Relaxed structures: YSc4InN6

In YSc4InN6, one Sc atom in 16 (site 2 of 4) was replaced by Zr or Pb. All runs used one cell of 48 atoms, in which the atoms and the lattice relaxed.

YSc4InN6 (Pm), relaxed in r2SCAN+rVV10 (our DFT code):
{"group": "Pm", "cell": {"a": 5.632, "b": 3.247, "c": 7.916, "beta": 90.13}, "sites": [["In", "1a", 0.3345, 0, 0.3287], ["N", "1a", 0.3429, 0, 0.8418], ["N", "1a", 0.6757, 0, 0.1625], ["N", "1a", 0.9806, 0, 0.4947], ["N", "1b", 0.1611, 0.5, 0.1603], ["N", "1b", 0.5142, 0.5, 0.5014], ["N", "1b", 0.8259, 0.5, 0.8375], ["Sc", "1a", 0.6683, 0, 0.6689], ["Sc", "1a", 0.9983, 0, 0.0055], ["Sc", "1b", 0.5035, 0.5, 0.0011], ["Sc", "1b", 0.8279, 0.5, 0.3318], ["Y", "1b", 0.1673, 0.5, 0.6659]]}

YSc4InN6 (Pm), relaxed in OFR2 (VASP):
{"group": "Pm", "cell": {"a": 5.628, "b": 3.245, "c": 7.909, "beta": 90.13}, "sites": [["In", "1a", 0.3344, 0, 0.329], ["N", "1a", 0.3424, 0, 0.8414], ["N", "1a", 0.6762, 0, 0.1622], ["N", "1a", 0.9802, 0, 0.4953], ["N", "1b", 0.1606, 0.5, 0.1597], ["N", "1b", 0.5146, 0.5, 0.5021], ["N", "1b", 0.8262, 0.5, 0.8374], ["Sc", "1a", 0.6683, 0, 0.6692], ["Sc", "1a", 0.9984, 0, 0.0049], ["Sc", "1b", 0.5034, 0.5, 0.0012], ["Sc", "1b", 0.828, 0.5, 0.3317], ["Y", "1b", 0.1673, 0.5, 0.6657]]}

Zr substituting for Sc (site 2 of 4) in YSc4InN6 (Pm), 1 in 16, relaxed in r2SCAN (our DFT code):
48
Lattice="-5.65 6.5103 0.0033 -5.65 -6.5103 0.0033 5.6453 0 7.9316" pbc="T T T"
Sc -5.658 -3.248 0.044
Sc -8.455 -1.628 0.011
Sc -2.811 -1.638 0.023
Sc -5.679 0 0.048
Sc -8.455 1.628 0.011
Sc -2.811 1.638 0.023
Sc -5.658 3.248 0.044
Sc 0.001 0 0.054
N -4.741 -4.88 1.275
N -7.486 -3.254 1.296
N -4.743 -1.623 1.276
N -7.486 0 1.301
N -1.835 0 1.291
N -4.743 1.623 1.276
N -7.486 3.254 1.296
N -4.741 4.88 1.275
In -3.766 -3.253 2.607
Sc -6.618 -1.637 2.627
Sc -0.971 -1.627 2.632
In -9.428 0 2.595
In -3.748 0 2.604
Sc -6.618 1.637 2.627
Sc -0.971 1.627 2.632
In -3.766 3.253 2.607
N -0.106 -3.255 3.921
N -5.774 0 3.948
N -0.106 0 3.922
N -0.106 3.255 3.921
N -2.74 -4.897 3.995
N -2.75 -1.631 3.975
N -2.75 1.631 3.975
N -2.74 4.897 3.995
Sc -1.877 -3.24 5.308
Y -4.69 -1.634 5.289
Y 0.925 -1.634 5.284
Sc -1.876 0 5.312
Zr 3.774 0 5.319
Y -4.69 1.634 5.289
Y 0.925 1.634 5.284
Sc -1.877 3.24 5.308
N -0.999 -4.904 6.629
N -0.986 -1.629 6.648
N -0.986 1.629 6.648
N -0.999 4.904 6.629
N 1.931 -3.256 6.683
N -3.713 0 6.683
N 1.962 0 6.656
N 1.931 3.256 6.683

Zr substituting for Sc (site 2 of 4) in YSc4InN6 (Pm), 1 in 16, relaxed in PBEsol (our DFT code):
48
Lattice="-5.6156 6.4707 0.0048 -5.6156 -6.4707 0.0048 5.6088 0 7.8758" pbc="T T T"
Sc -5.622 -3.228 0.042
Sc -8.404 -1.618 0.016
Sc -2.794 -1.628 0.026
Sc -5.641 0 0.045
Sc 0.003 0 0.049
Sc -8.404 1.618 0.016
Sc -2.794 1.628 0.026
Sc -5.622 3.228 0.042
N -4.718 -4.85 1.26
N -7.435 -3.235 1.285
N -4.719 -1.613 1.261
N -7.435 0 1.291
N -1.818 0 1.279
N -4.719 1.613 1.261
N -7.435 3.235 1.285
N -4.718 4.85 1.26
In -3.744 -3.233 2.593
Sc -6.579 -1.626 2.609
Sc -0.967 -1.617 2.611
In -9.373 0 2.582
In -3.727 0 2.591
Sc -6.579 1.626 2.609
Sc -0.967 1.617 2.611
In -3.744 3.233 2.593
N -0.115 -3.235 3.898
N -5.744 0 3.924
N -0.115 0 3.898
N -0.115 3.235 3.898
N -2.72 -4.865 3.975
N -2.728 -1.621 3.957
N -2.728 1.621 3.957
N -2.72 4.865 3.975
Y 0.918 -1.624 5.246
Y 0.918 1.624 5.246
Sc -1.867 -3.22 5.275
Y -4.663 -1.624 5.252
Sc -1.866 0 5.278
Zr 3.75 0 5.285
Y -4.663 1.624 5.252
Sc -1.867 3.22 5.275
N -0.994 -4.873 6.586
N 1.918 -3.236 6.638
N -0.982 -1.619 6.603
N -3.693 0 6.64
N 1.946 0 6.614
N -0.982 1.619 6.603
N 1.918 3.236 6.638
N -0.994 4.873 6.586

Zr substituting for Sc (site 2 of 4) in YSc4InN6 (Pm), 1 in 16, relaxed in r2SCAN+rVV10 (our DFT code):
48
Lattice="-5.6372 6.4963 0.003 -5.6372 -6.4963 0.003 5.633 0 7.9141" pbc="T T T"
Sc -5.645 -3.242 0.042
Sc -8.437 -1.624 0.013
Sc -2.805 -1.635 0.025
Sc -5.664 0 0.045
Sc -8.437 1.624 0.013
Sc -2.805 1.635 0.025
Sc -5.645 3.242 0.042
Sc 0.002 0 0.052
N -4.73 -4.87 1.272
N -7.47 -3.248 1.293
N -4.732 -1.619 1.273
N -7.469 0 1.298
N -1.831 0 1.288
N -4.732 1.619 1.273
N -7.47 3.248 1.293
N -4.73 4.87 1.272
In -3.757 -3.246 2.603
Sc -6.602 -1.633 2.619
Sc -0.968 -1.623 2.624
In -9.407 0 2.59
In -3.74 0 2.6
Sc -6.602 1.633 2.619
Sc -0.968 1.623 2.624
In -3.757 3.246 2.603
N -0.105 -3.248 3.911
N -5.759 0 3.937
N -0.106 0 3.911
N -0.105 3.248 3.911
N -2.734 -4.886 3.986
N -2.743 -1.627 3.967
N -2.743 1.627 3.967
N -2.734 4.886 3.986
Sc -1.873 -3.233 5.296
Y -4.679 -1.63 5.277
Y 0.923 -1.631 5.271
Sc -1.872 0 5.3
Zr 3.766 0 5.307
Y -4.679 1.63 5.277
Y 0.923 1.631 5.271
Sc -1.873 3.233 5.296
N -0.996 -4.892 6.615
N -0.984 -1.626 6.633
N 1.956 0 6.644
N -0.984 1.626 6.633
N -0.996 4.892 6.615
N 1.927 -3.249 6.669
N -3.705 0 6.669
N 1.927 3.249 6.669

Zr substituting for Sc (site 2 of 4) in YSc4InN6 (Pm), 1 in 16, relaxed in OFR2 (VASP):
48
Lattice="-5.6336 6.4928 0.0028 -5.6336 -6.4928 0.0028 5.6296 0 7.9064" pbc="T T T"
Sc -5.641 -3.24 0.038
Sc -8.432 -1.624 0.013
Sc -2.804 -1.633 0.025
Sc -5.659 0 0.041
Sc 0.002 0 0.047
Sc -8.432 1.624 0.013
Sc -2.804 1.633 0.025
Sc -5.641 3.24 0.038
N -4.73 -4.867 1.266
N -7.462 -3.246 1.289
N -4.732 -1.618 1.267
N -7.462 0 1.295
N -1.827 0 1.285
N -4.732 1.618 1.267
N -7.462 3.246 1.289
N -4.73 4.867 1.266
In -3.755 -3.244 2.602
Sc -6.597 -1.632 2.616
Sc -0.967 -1.623 2.621
In -9.401 0 2.589
In -3.738 0 2.6
Sc -6.597 1.632 2.616
Sc -0.967 1.623 2.621
In -3.755 3.244 2.602
N -0.107 -3.246 3.912
N -5.756 0 3.937
N -0.107 0 3.912
N -0.107 3.246 3.912
N -2.73 -4.883 3.987
N -2.739 -1.626 3.969
N -2.739 1.626 3.969
N -2.73 4.883 3.987
Sc -1.872 -3.231 5.293
Y -4.676 -1.629 5.27
Y 0.923 -1.63 5.265
Sc -1.87 0 5.296
Zr 3.764 0 5.304
Y -4.676 1.629 5.27
Y 0.923 1.63 5.265
Sc -1.872 3.231 5.293
N -0.993 -4.889 6.609
N -0.981 -1.624 6.626
N 1.952 0 6.636
N -0.981 1.624 6.626
N -0.993 4.889 6.609
N 1.923 -3.247 6.66
N -3.705 0 6.66
N 1.923 3.247 6.66

Pb substituting for Sc (site 2 of 4) in YSc4InN6 (Pm), 1 in 16, relaxed in r2SCAN (our DFT code):
48
Lattice="-5.6631 6.5392 0.0087 -5.6631 -6.5392 0.0087 5.6509 0 7.983" pbc="T T T"
Sc -2.814 -1.662 0.038
Sc -8.47 -1.63 0.014
Sc -8.47 1.63 0.014
Sc -2.814 1.662 0.038
Sc -5.671 -3.272 0.06
Sc -5.678 0 0.052
Sc 0.013 0 0.083
Sc -5.671 3.272 0.06
N -4.757 -4.907 1.285
N -7.501 -3.272 1.307
N -4.75 -1.656 1.289
N -7.508 0 1.303
N -1.838 0 1.307
N -4.75 1.656 1.289
N -7.501 3.272 1.307
N -4.757 4.907 1.285
In -3.79 -3.253 2.614
Sc -6.641 -1.649 2.642
In -9.444 0 2.62
In -3.743 0 2.616
Sc -6.641 1.649 2.642
In -3.79 3.253 2.614
Sc -0.981 -1.637 2.669
Sc -0.981 1.637 2.669
N -5.654 0 3.845
N -2.82 -4.82 3.908
N -2.82 4.82 3.908
N -0.134 -3.277 3.971
N -2.743 -1.627 4.027
N -0.107 0 3.96
N -2.743 1.627 4.027
N -0.134 3.277 3.971
Y -4.722 -1.637 5.325
Y 0.943 -1.638 5.322
Sc -1.881 0 5.347
Y -4.722 1.637 5.325
Y 0.943 1.638 5.322
Sc -1.886 -3.224 5.351
Pb 3.783 0 5.369
Sc -1.886 3.224 5.351
N -3.716 -3.276 6.717
N -1.007 -1.626 6.687
N -3.753 0 6.734
N -1.007 1.626 6.687
N -3.716 3.276 6.717
N -0.948 -4.806 6.782
N 1.814 0 6.834
N -0.948 4.806 6.782

Pb substituting for Sc (site 2 of 4) in YSc4InN6 (Pm), 1 in 16, relaxed in PBEsol (our DFT code):
48
Lattice="-5.6277 6.4982 0.0098 -5.6277 -6.4982 0.0098 5.6139 0 7.9265" pbc="T T T"
Sc -2.798 -1.651 0.041
Sc -8.418 -1.62 0.018
Sc -5.646 0 0.048
Sc -8.418 1.62 0.018
Sc -2.798 1.651 0.041
Sc -5.632 -3.248 0.056
Sc 0.016 0 0.078
Sc -5.632 3.248 0.056
N -4.73 -4.874 1.271
N -7.449 -3.251 1.297
N -4.727 -1.642 1.271
N -7.455 0 1.29
N -1.819 0 1.292
N -4.727 1.642 1.271
N -7.449 3.251 1.297
N -4.73 4.874 1.271
In -3.77 -3.23 2.6
Sc -6.599 -1.639 2.62
Sc -0.976 -1.628 2.648
In -9.387 0 2.605
In -3.717 0 2.598
Sc -6.599 1.639 2.62
Sc -0.976 1.628 2.648
In -3.77 3.23 2.6
N -5.632 0 3.826
N -2.793 -4.797 3.895
N -0.14 -3.255 3.944
N -0.118 0 3.936
N -0.14 3.255 3.944
N -2.793 4.797 3.895
N -2.724 -1.618 4.006
N -2.724 1.618 4.006
Sc -1.874 -3.203 5.319
Y -4.693 -1.627 5.288
Y 0.936 -1.627 5.283
Sc -1.869 0 5.314
Pb 3.759 0 5.336
Y -4.693 1.627 5.288
Y 0.936 1.627 5.283
Sc -1.874 3.203 5.319
N -1 -1.617 6.641
N -1 1.617 6.641
N -0.947 -4.777 6.731
N -3.695 -3.255 6.674
N -3.732 0 6.69
N -3.695 3.255 6.674
N -0.947 4.777 6.731
N 1.808 0 6.783

Pb substituting for Sc (site 2 of 4) in YSc4InN6 (Pm), 1 in 16, relaxed in r2SCAN+rVV10 (our DFT code):
48
Lattice="-5.6491 6.5244 0.008 -5.6491 -6.5244 0.008 5.6379 0 7.9646" pbc="T T T"
Sc -2.808 -1.657 0.039
Sc -8.451 -1.627 0.016
Sc -5.666 0 0.05
Sc -8.451 1.627 0.016
Sc -2.808 1.657 0.039
Sc -5.655 -3.262 0.057
Sc 0.013 0 0.079
Sc -5.655 3.262 0.057
N -4.744 -4.895 1.282
N -7.484 -3.264 1.304
N -4.739 -1.651 1.285
N -7.491 0 1.3
N -1.833 0 1.302
N -4.739 1.651 1.285
N -7.484 3.264 1.304
N -4.744 4.895 1.282
In -3.78 -3.244 2.609
Sc -6.623 -1.644 2.633
In -9.421 0 2.614
In -3.732 0 2.609
Sc -6.623 1.644 2.633
In -3.78 3.244 2.609
Sc -0.975 -1.634 2.659
Sc -0.975 1.634 2.659
N -5.643 0 3.837
N -2.809 -4.812 3.903
N -0.106 0 3.949
N -2.809 4.812 3.903
N -0.131 -3.269 3.959
N -2.737 -1.624 4.016
N -2.737 1.624 4.016
N -0.131 3.269 3.959
Sc -1.881 -3.218 5.338
Y -4.71 -1.633 5.311
Y 0.942 -1.634 5.309
Sc -1.876 0 5.334
Y -4.71 1.633 5.311
Y 0.942 1.634 5.309
Sc -1.881 3.218 5.338
Pb 3.774 0 5.357
N -3.708 -3.269 6.703
N -1.002 -1.622 6.672
N -3.744 0 6.718
N -1.002 1.622 6.672
N -3.708 3.269 6.703
N -0.947 -4.796 6.763
N 1.814 0 6.816
N -0.947 4.796 6.763

Pb substituting for Sc (site 2 of 4) in YSc4InN6 (Pm), 1 in 16, relaxed in OFR2 (VASP):
48
Lattice="-5.6474 6.5212 0.008 -5.6474 -6.5212 0.008 5.6363 0 7.957" pbc="T T T"
Sc -2.808 -1.655 0.038
Sc -8.45 -1.627 0.016
Sc -5.667 0 0.046
Sc -8.45 1.627 0.016
Sc -2.808 1.655 0.038
Sc -5.652 -3.259 0.053
Sc 0.015 0 0.075
Sc -5.652 3.259 0.053
N -4.745 -4.892 1.277
N -7.478 -3.262 1.3
N -4.74 -1.648 1.279
N -7.485 0 1.296
N -1.829 0 1.298
N -4.74 1.648 1.279
N -7.478 3.262 1.3
N -4.745 4.892 1.277
In -3.782 -3.241 2.608
Sc -6.621 -1.644 2.63
In -9.419 0 2.614
In -3.73 0 2.609
Sc -6.621 1.644 2.63
In -3.782 3.241 2.608
Sc -0.976 -1.634 2.656
Sc -0.976 1.634 2.656
N -5.642 0 3.838
N -2.808 -4.809 3.903
N -2.808 4.809 3.903
N -0.134 -3.268 3.96
N -2.734 -1.623 4.018
N -0.11 0 3.951
N -2.734 1.623 4.018
N -0.134 3.268 3.96
Sc -1.88 -3.217 5.335
Y -4.708 -1.632 5.305
Y 0.941 -1.633 5.302
Sc -1.875 0 5.332
Y -4.708 1.632 5.305
Y 0.941 1.633 5.302
Sc -1.88 3.217 5.335
Pb 3.773 0 5.353
N -3.709 -3.268 6.694
N -1 -1.622 6.665
N -3.744 0 6.709
N -1 1.622 6.665
N -3.709 3.268 6.694
N -0.943 -4.795 6.755
N 1.811 0 6.806
N -0.943 4.795 6.755

Pb substituting for Sc (site 2 of 4) in YSc4InN6 (Pm), 1 in 16, relaxed in HSE06 (our DFT code):
48
Lattice="-5.648 6.5247 0.0079 -5.648 -6.5247 0.0079 5.637 0 7.9652" pbc="T T T"
Sc -2.807 -1.657 0.037
Sc -8.449 -1.627 0.014
Sc -8.449 1.627 0.014
Sc -2.807 1.657 0.037
Sc -5.654 -3.264 0.058
Sc -5.662 0 0.05
Sc 0.012 0 0.08
Sc -5.654 3.264 0.058
N -4.744 -4.898 1.281
N -7.483 -3.265 1.303
N -4.737 -1.655 1.285
N -7.491 0 1.301
N -1.835 0 1.305
N -4.737 1.655 1.285
N -7.483 3.265 1.303
N -4.744 4.898 1.281
In -3.778 -3.246 2.608
Sc -6.622 -1.645 2.637
In -9.419 0 2.614
In -3.734 0 2.611
Sc -6.622 1.645 2.637
In -3.778 3.246 2.608
Sc -0.976 -1.634 2.662
Sc -0.976 1.634 2.662
N -5.638 0 3.838
N -2.812 -4.807 3.901
N -2.812 4.807 3.901
N -0.131 -3.271 3.961
N -2.735 -1.622 4.018
N -0.101 0 3.95
N -2.735 1.622 4.018
N -0.131 3.271 3.961
Sc -1.881 -3.219 5.337
Y -4.708 -1.632 5.31
Y 0.942 -1.634 5.309
Sc -1.876 0 5.334
Y -4.708 1.632 5.31
Y 0.942 1.634 5.309
Sc -1.881 3.219 5.337
Pb 3.773 0 5.358
N -3.707 -3.268 6.7
N -1.002 -1.621 6.671
N -3.744 0 6.716
N -1.002 1.621 6.671
N -3.707 3.268 6.7
N -0.947 -4.796 6.764
N 1.813 0 6.816
N -0.947 4.796 6.764
